Crystal record: TiMn4Te4 (I4/m)

TiMn4Te4 was modelled from Ti5Te4 (I4/m) by replacing 80% of the Ti by Mn in an ordered pattern.

Method
PBEsol: plane-wave DFT (VASP), gave the structure
MACE-MPA-0: machine-learned potential, relaxed for itself

Computing times, on virtual CPUs of a shared Intel Xeon server
Method | k-points | One run
PBEsol (VASP) | 9×9×9 | not given
r2SCAN (VASP) | 9×9×9 | not given
MACE-MPA-0 | n/a | under 1 s on 1 CPU
PBEsol+DMFT (w2dynamics) | 10×10×10 | 10 min on 16 CPUs
One run is the wall time to compute the 9-atom cell from scratch, at fixed geometry with those k-points, plus any analysis of its bands, orbitals and charges, which differs between methods. DMFT's k-points and times are for primitive cells, which can have fewer atoms, and one run covers its bands and all the iterations of its loop.

The formation energy's elemental references include antiferromagnetic fcc Mn. The spins were started parallel, and another order may lie lower.

Structure
The crystal is tetragonal (I4/m). Its primitive cell in extended XYZ format, in Å:
9
Lattice="0 0 -3.7144 4.8279 -4.8279 -1.8572 -4.8279 -4.8279 1.8572" pbc="T T T"
Ti 0 0 0
Mn -0.934 -1.67 -1.857
Mn 0.934 -7.986 -1.857
Mn 3.158 -3.894 -3.714
Mn -3.158 -5.762 0
Te -2.14 -4.084 -1.857
Te 2.14 -5.572 -1.857
Te 0.744 -2.688 -3.714
Te -0.744 -6.968 0

Properties
Formation energy (eV/atom): MACE-MPA-0 gives −0.270
Volume per atom (Å³): MACE-MPA-0 gives 21.43
Bulk modulus (GPa): MACE-MPA-0 gives 42

Dynamical mean-field theory (PBEsol+DMFT in w2dynamics; U = 6 eV and J = 0.76 eV on Mn d; U = 3.7 eV and J = 0.57 eV on Ti d; a static U of 2 eV on Te p) describes the paramagnet at 600 K. Such results depend on U and J, and some true Mott insulators stay metals. The paramagnet is a bad metal, in which d electrons of Mn scatter too strongly to form quasiparticles, so it has no mass enhancement. It has unscreened d moments of up to 2.6 μB.

Stability
At 0 K, MACE-MPA-0 finds no imaginary vibration in a supercell of 18 atoms. Its PBEsol energy of mixing from Ti5Te4 and Mn5Te4 in the I4/m structure is +4 meV/atom.